Relaxed structures: GaAl2As3

The Al and Ga atoms of GaAl2As3 were arranged in different patterns on the sites that they share. All patterns used one cell of 12 atoms with 6 of these sites, and the atoms and the lattice relaxed.

GaAl2As3 (Cm), Cm order with 39% unlike pairs, relaxed in PBEsol (GPAW):
{"group": "Cm", "cell": {"a": 13.337, "b": 4.024, "c": 11.365, "beta": 115.23}, "sites": [["Al", "2a", 0.1664, 0.5, 0.3332], ["Al", "2a", 0.3333, 0, 0.1666], ["Al", "2a", 0.3333, 0, 0.6664], ["Al", "2a", 0.4998, 0.5, 0.4999], ["As", "2a", 0.1667, 0, 0.7078], ["As", "2a", 0.167, 0, 0.2089], ["As", "2a", 0.3333, 0.5, 0.5416], ["As", "2a", 0.3334, 0.5, 0.0423], ["As", "2a", 0.4997, 0, 0.8745], ["As", "2a", 0.5, 0, 0.3751], ["Ga", "2a", 0.0001, 0, 0], ["Ga", "2a", 0.1669, 0.5, 0.8335]]}

GaAl2As3 (Cm), Cm order with 39% unlike pairs, relaxed in PBE (CP2K):
{"group": "Cm", "cell": {"a": 13.48, "b": 4.066, "c": 11.485, "beta": 115.24}, "sites": [["Al", "2a", 0.1667, 0.5, 0.3336], ["Al", "2a", 0.3333, 0, 0.1671], ["Al", "2a", 0.3333, 0, 0.6661], ["Al", "2a", 0.4999, 0.5, 0.4996], ["As", "2a", 0.0002, 0.5, 0.3751], ["As", "2a", 0.1667, 0, 0.707], ["As", "2a", 0.1673, 0, 0.2095], ["As", "2a", 0.3331, 0.5, 0.0429], ["As", "2a", 0.3336, 0.5, 0.5416], ["As", "2a", 0.4993, 0, 0.8742], ["Ga", "2a", 0.1667, 0.5, 0.8331], ["Ga", "2a", 0.4999, 0.5, 0.0002]]}

GaAl2As3 (Cm), relaxed in PBE (CP2K):
{"group": "Cm", "cell": {"a": 13.476, "b": 4.066, "c": 5.743, "beta": 115.21}, "sites": [["Al", "2a", 0.0001, 0, 0.9999], ["Al", "2a", 0.3337, 0, 0.3336], ["As", "2a", 0.1669, 0, 0.4147], ["As", "2a", 0.3342, 0.5, 0.0855], ["As", "2a", 0.4996, 0, 0.7508], ["Ga", "2a", 0.167, 0.5, 0.6671]]}

GaAl2As3 (Cm), Cm order with 44% unlike pairs, relaxed in r2SCAN (VASP):
{"group": "Cm", "cell": {"a": 13.306, "b": 4.014, "c": 11.344, "beta": 115.22}, "sites": [["Al", "2a", 0.0003, 0, 0.9998], ["Al", "2a", 0.1665, 0.5, 0.3331], ["Al", "2a", 0.3332, 0, 0.6666], ["Al", "2a", 0.4992, 0.5, 0.4997], ["As", "2a", 0.1662, 0, 0.2084], ["As", "2a", 0.1664, 0, 0.7079], ["As", "2a", 0.3328, 0.5, 0.5416], ["As", "2a", 0.3335, 0.5, 0.0415], ["As", "2a", 0.4995, 0, 0.8749], ["As", "2a", 0.4999, 0, 0.3751], ["Ga", "2a", 0.1665, 0.5, 0.8335], ["Ga", "2a", 0.3328, 0, 0.1664]]}

GaAl2As3 (Cm), Cm order with 44% unlike pairs, relaxed in PBEsol (GPAW):
{"group": "Cm", "cell": {"a": 13.336, "b": 4.024, "c": 11.367, "beta": 115.22}, "sites": [["Al", "2a", 0.0003, 0, 0.9998], ["Al", "2a", 0.1665, 0.5, 0.3332], ["Al", "2a", 0.3332, 0, 0.6665], ["Al", "2a", 0.4993, 0.5, 0.4997], ["As", "2a", 0.0001, 0.5, 0.3754], ["As", "2a", 0.166, 0, 0.2085], ["As", "2a", 0.1664, 0, 0.7076], ["As", "2a", 0.3329, 0.5, 0.5416], ["As", "2a", 0.3336, 0.5, 0.0414], ["As", "2a", 0.4993, 0, 0.8749], ["Ga", "2a", 0.1664, 0.5, 0.8333], ["Ga", "2a", 0.3329, 0, 0.1665]]}

GaAl2As3 (Cm), Cm order with 44% unlike pairs, relaxed in PBE (CP2K):
{"group": "Cm", "cell": {"a": 13.477, "b": 4.066, "c": 11.488, "beta": 115.23}, "sites": [["Al", "2a", 0.0007, 0, 0.5002], ["Al", "2a", 0.1669, 0.5, 0.3337], ["Al", "2a", 0.3336, 0, 0.6667], ["Al", "2a", 0.4998, 0.5, 0.0002], ["As", "2a", 0.001, 0.5, 0.1251], ["As", "2a", 0.1662, 0, 0.9586], ["As", "2a", 0.1671, 0, 0.4585], ["As", "2a", 0.3336, 0.5, 0.293], ["As", "2a", 0.3343, 0.5, 0.7914], ["As", "2a", 0.4996, 0, 0.6239], ["Ga", "2a", 0.1668, 0.5, 0.8333], ["Ga", "2a", 0.3335, 0, 0.1669]]}
